Tetragonal Pb2SrHf2O7 from first principles

Pb2SrHf2O7 was built from Ba2SrHf2O7 (I4/mmm) by replacing Ba by Pb.

Structure relaxed by HSE06 in our DFT code. Relaxed separately: r2SCAN (our DFT code), the hybrid HISS+SOC (our DFT code) and the machine-learned potential PET-MAD-S 1.6.

Computing times, on virtual CPUs of a shared AMD EPYC server
Method | k-points | One run
HSE06 (our DFT code) | 4×4×4 | 1.7 min on 2 CPUs
r2SCAN (our DFT code) | 6×6×6 | 61 s on 1 CPU
MS2 (VASP) | 6×6×6 | not given
HISS+SOC (our DFT code) | 4×4×4 | 4.7 min on 16 CPUs
PET-MAD-S 1.6 | n/a | under 1 s on 1 CPU
One run is the wall time to compute the 12-atom cell from scratch, at fixed geometry with those k-points, plus any analysis of its bands, orbitals and charges, which differs between methods. Semilocal runs correct the energies, forces and stresses of HSE06 (our DFT code) and HISS+SOC (our DFT code) for a coarse k-mesh, and a single run's time leaves them out.

HISS is a doubly range-separated hybrid on PBE, with exact exchange only at middle range. The HSE06 k-mesh is coarse, which can put its gap about 0.05 eV off.

The crystal is tetragonal, I4/mmm (No. 139), with a = 4.121 Å, c = 20.959 Å. Its sites are O 2b (0, 0, 1/2), 4e (0, 0, 0.3010), 8g (0, 1/2, 0.0951); Sr 2a (0, 0, 0); Pb 4e (0, 0, 0.1897); Hf 4e (0, 0, 0.4019). Hf has 6 O at 2.06 to 2.11 Å.

Property | HSE06 | r2SCAN | HISS+SOC | PET-MAD-S 1.6
Band gap (eV) | 3.56 | 2.93 | 3.65 | n/a
Formation energy (eV/atom) | −2.597 | −2.800 | n/a | n/a
Volume per atom (Å³) | 14.83 | 14.82 | 14.65 | 14.79
Harmonic-mean electron mass (m_e) | n/a | 0.626 | 0.634 | n/a
Harmonic-mean hole mass (m_e) | n/a | 1.20 | n/a | n/a
Highest TO phonon at Γ (cm⁻¹) | 749 | 744 | n/a | 740

In HSE06 the gap is nearly direct.

At 0 K, HSE06 finds it unstable, with imaginary vibration at the zone centre (down to 104i cm⁻¹).